Relaxed structures: ZrN

Films of ZrN with (001) faces were cut to different thicknesses. Each has the bulk's composition, and bare surfaces. The in-plane lattice was held at the bulk's, and all atoms relaxed.

The (001) surface of ZrN (Fm-3m), 20.4 Å film, relaxed in PBEsol (VASP):
18
Lattice="3.2205 0 0 0 3.2205 0 0 0 31.177" pbc="T T F"
N 0 0 6.444
Zr 1.61 1.61 6.608
N 1.61 1.61 8.744
Zr 0 0 8.795
Zr 1.61 1.61 11.026
N 0 0 11.068
Zr 0 0 13.322
N 1.61 1.61 13.301
N 0 0 15.588
Zr 1.61 1.61 15.588
Zr 0 0 17.855
N 1.61 1.61 17.876
N 0 0 20.109
Zr 1.61 1.61 20.151
Zr 0 0 22.382
N 1.61 1.61 22.433
Zr 1.61 1.61 24.568
N 0 0 24.733
